Relaxed structures: ZnS

The amount of Sb in ZnS was varied, by putting it in place of one Zn atom in cells of 36, 16 and 8 atoms. In each cell the atoms and the lattice relaxed.

Sb substituting for Zn in ZnS (P63mc), 5.56% Sb, spin-polarized, relaxed in PBEsol (VASP):
{"group": "R3m", "cell": {"a": 11.397, "c": 18.976}, "sites": [["S", "3a", 0, 0, 0.2323], ["S", "3a", 0, 0, 0.6008], ["S", "3a", 0, 0, 0.9018], ["S", "9b", 0.0936, 0.5468, 0.0599], ["S", "9b", 0.1073, 0.5536, 0.4068], ["S", "9b", 0.1103, 0.5551, 0.7338], ["S", "18c", 0.0003, 0.3364, 0.2337], ["Sb", "3a", 0, 0, 0.4641], ["Zn", "3a", 0, 0, 0.1087], ["Zn", "3a", 0, 0, 0.7772], ["Zn", "9b", 0.1014, 0.5507, 0.2847], ["Zn", "9b", 0.1083, 0.5541, 0.9383], ["Zn", "9b", 0.1106, 0.5553, 0.6095], ["Zn", "18c", 0.0018, 0.3342, 0.1106]]}

Sb substituting for Zn in ZnS (P63mc), 12.5% Sb, relaxed in PBEsol (VASP):
16
Lattice="-3.8069 -0.1065 6.4279 3.7458 -0.1775 6.3903 3.7146 6.5968 -0.1685" pbc="T T T"
S -0.115 2.036 2.253
S 1.846 5.218 2.69
Zn 1.885 1.016 2.894
Zn 3.862 4.205 3.14
S 1.856 1.453 5.158
S 3.765 4.268 5.516
S -1.936 0.925 5.638
S -0.224 4.271 5.56
Zn 1.75 5.27 6.243
Zn -0.043 2.096 6.324
Zn 3.766 2.053 6.311
Sb 5.329 5.959 6.629
S 1.85 5.239 8.626
S 0.056 1.946 8.678
Zn 3.606 4.003 9.633
Zn 1.817 0.745 9.697

Sb substituting for Zn in ZnS (P63mc), 25% Sb, spin-polarized, relaxed in PBEsol (VASP):
8
Lattice="3.7352 0 0 -1.8676 -3.2348 0 0 0 -13.9264" pbc="T T T"
Zn 1.868 -1.078 -13.898
S 1.868 -1.078 -11.561
Zn 0 -2.157 -10.772
S 0 -2.157 -8.443
Sb 1.868 -1.078 -6.738
S 1.868 -1.078 -3.912
Zn 0 -2.157 -3.101
S 0 -2.157 -0.762

Sb substituting for Zn in ZnS (P63mc), 25% Sb, spin-polarized, relaxed in WC (Quantum ESPRESSO):
8
Lattice="3.7327 0 0 -1.8663 -3.2326 0 0 0 -13.9228" pbc="T T T"
Zn 1.866 -1.078 -13.896
S 1.866 -1.078 -11.56
Zn 0 -2.155 -10.771
S 0 -2.155 -8.445
Sb 1.866 -1.078 -6.735
S 1.866 -1.078 -3.907
Zn 0 -2.155 -3.096
S 0 -2.155 -0.761
